Relaxed structures: MgZnSiGeO6

A uniaxial stress strained MgZnSiGeO6 along [0001]. Positive strain is tensile. Indices refer to the conventional cell of the ordered crystal (R3). The atoms and the rest of the lattice relaxed, so that the only stress is the imposed one.

MgZnSiGeO6 (R3), -0.5% uniaxial strain along [0001], relaxed in PBE (VASP):
{"group": "R3", "cell": {"a": 4.915, "c": 13.826}, "sites": [["Ge", "3a", 0, 0, 0.8453], ["Mg", "3a", 0, 0, 0.6414], ["O", "9b", 0.0445, 0.6817, 0.9056], ["O", "9b", 0.0484, 0.3341, 0.7559], ["Si", "3a", 0, 0, 0.1581], ["Zn", "3a", 0, 0, 0.3708]]}

MgZnSiGeO6 (R3), +0.5% uniaxial strain along [0001], relaxed in PBE (VASP):
{"group": "R3", "cell": {"a": 4.908, "c": 13.965}, "sites": [["Ge", "3a", 0, 0, 0.8448], ["Mg", "3a", 0, 0, 0.6414], ["O", "9b", 0.0443, 0.6819, 0.9052], ["O", "9b", 0.0483, 0.3343, 0.7563], ["Si", "3a", 0, 0, 0.1584], ["Zn", "3a", 0, 0, 0.3707]]}

MgZnSiGeO6 (R3), +1% uniaxial strain along [0001], relaxed in PBE (VASP):
{"group": "R3", "cell": {"a": 4.905, "c": 14.035}, "sites": [["Ge", "3a", 0, 0, 0.8446], ["Mg", "3a", 0, 0, 0.6414], ["O", "9b", 0.0443, 0.682, 0.905], ["O", "9b", 0.0483, 0.3343, 0.7565], ["Si", "3a", 0, 0, 0.1586], ["Zn", "3a", 0, 0, 0.3707]]}

MgZnSiGeO6 (R3), +1% uniaxial strain along [0001], other dimensions held, relaxed in PBE (VASP):
{"group": "R3", "cell": {"a": 4.912, "c": 14.035}, "sites": [["Ge", "3a", 0, 0, 0.1554], ["Mg", "3a", 0, 0, 0.3588], ["O", "9b", 0.001, 0.3816, 0.5768], ["O", "9b", 0.0155, 0.7111, 0.7617], ["Si", "3a", 0, 0, 0.8414], ["Zn", "3a", 0, 0, 0.629]]}
